Relaxed structures: MgZnIn

In MgZnIn, a fraction x of the Zn atoms was replaced by Cd. Every composition used one cell of 12 atoms with 4 of these sites, and the atoms and the lattice relaxed.

MgZnIn (F-43m), relaxed in rMS-RPBEl (VASP):
{"group": "F-43m", "cell": {"a": 6.434}, "sites": [["In", "4b", 0, 0, 0.5], ["Mg", "4a", 0, 0, 0], ["Zn", "4d", 0.25, 0.25, 0.75]]}

MgZnIn (F-43m), relaxed in r2SCAN+D4 (our DFT code):
{"group": "F-43m", "cell": {"a": 6.348}, "sites": [["In", "4b", 0, 0, 0.5], ["Mg", "4a", 0, 0, 0], ["Zn", "4d", 0.25, 0.25, 0.75]]}

MgZnIn (F-43m), relaxed in HSE12s (our DFT code):
{"group": "F-43m", "cell": {"a": 6.452}, "sites": [["In", "4b", 0, 0, 0.5], ["Mg", "4a", 0, 0, 0], ["Zn", "4d", 0.25, 0.25, 0.75]]}

Mg4Zn3CdIn4 (P-43m), relaxed in PBEsol (our DFT code):
{"group": "P-43m", "cell": {"a": 6.426}, "sites": [["Cd", "1b", 0.5, 0.5, 0.5], ["In", "4e", 0.2421, 0.2421, 0.2421], ["Mg", "4e", 0.2443, 0.2443, 0.7557], ["Zn", "3d", 0, 0, 0.5]]}

Mg4Zn3CdIn4 (P-43m), relaxed in r2SCAN+D4 (our DFT code):
{"group": "P-43m", "cell": {"a": 6.429}, "sites": [["Cd", "1b", 0.5, 0.5, 0.5], ["In", "4e", 0.2419, 0.2419, 0.2419], ["Mg", "4e", 0.2438, 0.2438, 0.7562], ["Zn", "3d", 0, 0, 0.5]]}

Mg4Zn3CdIn4 (P-43m), relaxed in HSE06 (our DFT code):
{"group": "P-43m", "cell": {"a": 6.51}, "sites": [["Cd", "1b", 0.5, 0.5, 0.5], ["In", "4e", 0.2421, 0.2421, 0.2421], ["Mg", "4e", 0.244, 0.244, 0.756], ["Zn", "3d", 0, 0, 0.5]]}

Mg4Zn3CdIn4 (P-43m), relaxed in HSE12s (our DFT code):
{"group": "P-43m", "cell": {"a": 6.529}, "sites": [["Cd", "1b", 0.5, 0.5, 0.5], ["In", "4e", 0.2422, 0.2422, 0.2422], ["Mg", "4e", 0.244, 0.244, 0.756], ["Zn", "3d", 0, 0, 0.5]]}

Mg2ZnCdIn2 (P-4m2), relaxed in r2SCAN (our DFT code):
{"group": "P-4m2", "cell": {"a": 4.561, "c": 6.709}, "sites": [["Cd", "1b", 0.5, 0.5, 0], ["In", "2g", 0, 0.5, 0.7316], ["Mg", "2g", 0, 0.5, 0.267], ["Zn", "1d", 0, 0, 0.5]]}

Mg2ZnCdIn2 (P-4m2), relaxed in PBEsol (our DFT code):
{"group": "P-4m2", "cell": {"a": 4.538, "c": 6.679}, "sites": [["Cd", "1b", 0.5, 0.5, 0], ["In", "2g", 0, 0.5, 0.7319], ["Mg", "2g", 0, 0.5, 0.2653], ["Zn", "1d", 0, 0, 0.5]]}

Mg2ZnCdIn2 (P-4m2), relaxed in rMS-RPBEl (VASP):
{"group": "P-4m2", "cell": {"a": 4.612, "c": 6.71}, "sites": [["Cd", "1b", 0.5, 0.5, 0], ["In", "2g", 0, 0.5, 0.7316], ["Mg", "2g", 0, 0.5, 0.2638], ["Zn", "1d", 0, 0, 0.5]]}

Mg2ZnCdIn2 (P-4m2), relaxed in r2SCAN+D4 (our DFT code):
{"group": "P-4m2", "cell": {"a": 4.542, "c": 6.684}, "sites": [["Cd", "1b", 0.5, 0.5, 0], ["In", "2g", 0, 0.5, 0.7315], ["Mg", "2g", 0, 0.5, 0.2667], ["Zn", "1d", 0, 0, 0.5]]}

Mg2ZnCdIn2 (P-4m2), relaxed in HSE06 (our DFT code):
{"group": "P-4m2", "cell": {"a": 4.591, "c": 6.783}, "sites": [["Cd", "1b", 0.5, 0.5, 0], ["In", "2g", 0, 0.5, 0.7313], ["Mg", "2g", 0, 0.5, 0.2667], ["Zn", "1d", 0, 0, 0.5]]}

Mg2ZnCdIn2 (P-4m2), relaxed in HSE12s (our DFT code):
{"group": "P-4m2", "cell": {"a": 4.6, "c": 6.816}, "sites": [["Cd", "1b", 0.5, 0.5, 0], ["In", "2g", 0, 0.5, 0.7315], ["Mg", "2g", 0, 0.5, 0.2667], ["Zn", "1d", 0, 0, 0.5]]}

Mg4ZnCd3In4 (P-43m), relaxed in PBEsol (our DFT code):
{"group": "P-43m", "cell": {"a": 6.579}, "sites": [["Cd", "3c", 0, 0.5, 0.5], ["In", "4e", 0.2408, 0.2408, 0.7592], ["Mg", "4e", 0.2426, 0.2426, 0.2426], ["Zn", "1a", 0, 0, 0]]}

Mg4ZnCd3In4 (P-43m), relaxed in r2SCAN+D4 (our DFT code):
{"group": "P-43m", "cell": {"a": 6.586}, "sites": [["Cd", "3c", 0, 0.5, 0.5], ["In", "4e", 0.2406, 0.2406, 0.7594], ["Mg", "4e", 0.2419, 0.2419, 0.2419], ["Zn", "1a", 0, 0, 0]]}

Mg4ZnCd3In4 (P-43m), relaxed in HSE06 (our DFT code):
{"group": "P-43m", "cell": {"a": 6.662}, "sites": [["Cd", "3c", 0, 0.5, 0.5], ["In", "4e", 0.2406, 0.2406, 0.7594], ["Mg", "4e", 0.242, 0.242, 0.242], ["Zn", "1a", 0, 0, 0]]}

Mg4ZnCd3In4 (P-43m), relaxed in HSE12s (our DFT code):
{"group": "P-43m", "cell": {"a": 6.68}, "sites": [["Cd", "3c", 0, 0.5, 0.5], ["In", "4e", 0.2407, 0.2407, 0.7593], ["Mg", "4e", 0.2421, 0.2421, 0.2421], ["Zn", "1a", 0, 0, 0]]}

MgCdIn (F-43m), relaxed in r2SCAN (our DFT code):
{"group": "F-43m", "cell": {"a": 6.691}, "sites": [["Cd", "4d", 0.25, 0.25, 0.75], ["In", "4b", 0, 0, 0.5], ["Mg", "4a", 0, 0, 0]]}

MgCdIn (F-43m), relaxed in PBEsol (our DFT code):
{"group": "F-43m", "cell": {"a": 6.654}, "sites": [["Cd", "4d", 0.25, 0.25, 0.75], ["In", "4b", 0, 0, 0.5], ["Mg", "4a", 0, 0, 0]]}

MgCdIn (F-43m), relaxed in rMS-RPBEl (VASP):
{"group": "F-43m", "cell": {"a": 6.731}, "sites": [["Cd", "4d", 0.25, 0.25, 0.75], ["In", "4b", 0, 0, 0.5], ["Mg", "4a", 0, 0, 0]]}

MgCdIn (F-43m), relaxed in r2SCAN+D4 (our DFT code):
{"group": "F-43m", "cell": {"a": 6.663}, "sites": [["Cd", "4d", 0.25, 0.25, 0.75], ["In", "4b", 0, 0, 0.5], ["Mg", "4a", 0, 0, 0]]}

MgCdIn (F-43m), relaxed in HSE06 (our DFT code):
{"group": "F-43m", "cell": {"a": 6.736}, "sites": [["Cd", "4d", 0.25, 0.25, 0.75], ["In", "4b", 0, 0, 0.5], ["Mg", "4a", 0, 0, 0]]}

MgCdIn (F-43m), relaxed in HSE12s (our DFT code):
{"group": "F-43m", "cell": {"a": 6.752}, "sites": [["Cd", "4d", 0.25, 0.25, 0.75], ["In", "4b", 0, 0, 0.5], ["Mg", "4a", 0, 0, 0]]}
